Monoclinic TaPtSe4 from first principles

The starting structure is that of PtSe2 (P-3m1), with 1/2 of the Pt replaced by Ta in one ordered arrangement.

Structure relaxed by PBE+D3(BJ) in the program GPAW.

Computing times, on virtual CPUs of a shared server
Method | k-points | One run
PBE+D3(BJ) (GPAW) | 5×5×5 | 3 min on 4 CPUs
LAK (VASP) | 5×5×5 | not given
One run is the wall time to compute the 12-atom cell from scratch, at fixed geometry with those k-points, plus any analysis of its bands, orbitals and charges, which differs between methods.

A machine-learned potential finds that this structure, once disturbed, distorts and gains at least 13 meV per atom. The density of states is a broadened average over interpolated bands, and can be 20% or more from the value at the Fermi level itself. The k-mesh alone can make changes of about 3% in the density of states, so its trend here is hardly resolved.

The crystal is monoclinic (C2/c). Its primitive cell in POSCAR format:
TaPtSe4
1.0
-3.5145 5.8164 -0.0005
3.5145 5.8164 -0.0005
0 -0.2448 -6.2608
Se Ta Pt
8 2 2
Direct
0.9744 0.7357 0.9236
0.0256 0.2643 0.0764
0.5069 0.2593 0.9023
0.4931 0.7407 0.0977
0.7357 0.9744 0.4236
0.7407 0.4931 0.5977
0.2593 0.5069 0.4023
0.2643 0.0256 0.5764
0.9156 0.0844 0.75
0.0844 0.9156 0.25
0.3513 0.6487 0.75
0.6487 0.3513 0.25

Property | PBE+D3(BJ)
Formation energy (eV/atom) | −0.493
Volume per atom (Å³) | 21.33
Density of states within 0.4 eV of E_F (states/eV per atom) | 0.50

It has no band gap in PBE+D3(BJ), and the states at the Fermi level are mainly Ta d, Pt d and Se p.